Relaxed structures: Cd2Hg4ZnTe7

In Cd2Hg4ZnTe7, one Te atom in 21 (site 4 of 7) was replaced by Sb, I or Bi. All runs used one cell of 42 atoms, in which the atoms and the lattice relaxed.

Bi substituting for Te (site 4 of 7) in Cd2Hg4ZnTe7 (Cm), 1 in 21, relaxed in HSE06:
42
Lattice="-0.0015 -7.9575 -0.0005 -6.8906 -3.9801 0.0005 2.2998 -1.3278 -26.4494" pbc="T T T"
Te -4.594 -7.959 -25.51
Te 0.002 -7.958 -25.5
Te -2.295 -3.982 -25.499
Hg -4.598 -7.956 -22.678
Hg -0.003 -7.956 -22.662
Hg -2.299 -3.979 -22.661
Te -4.597 -10.606 -21.691
Te -2.303 -6.633 -21.691
Te 0.001 -2.653 -21.689
Cd -4.599 -10.594 -18.845
Cd -2.314 -6.637 -18.845
Cd 0.011 -2.659 -18.842
Te -2.288 -9.29 -17.87
Te -4.596 -5.288 -17.867
Te -0.018 -5.312 -17.868
Cd -2.311 -9.277 -15.022
Cd -4.585 -5.32 -15.018
Cd 0.016 -5.306 -15.019
Te -0.001 -7.964 -14.001
Te -2.291 -3.976 -14.001
Bi -4.597 -7.957 -13.949
Zn -4.59 -7.961 -11.279
Zn 0.002 -7.96 -11.308
Zn -2.293 -3.981 -11.308
Te -4.591 -10.634 -10.519
Te -2.276 -6.624 -10.519
Te -0.013 -2.645 -10.518
Hg -4.59 -10.641 -7.691
Hg -2.269 -6.622 -7.691
Hg -0.017 -2.643 -7.69
Te -2.308 -9.279 -6.686
Te -4.589 -5.326 -6.685
Te 0.019 -5.299 -6.685
Hg -2.298 -9.285 -3.861
Hg -4.591 -5.31 -3.86
Hg 0.004 -5.305 -3.86
Te -4.592 -7.96 -2.862
Te 0.001 -7.959 -2.872
Te -2.295 -3.981 -2.872
Hg -4.593 -7.959 -0.03
Hg -0.003 -7.954 -0.04
Hg -2.301 -3.98 -0.039
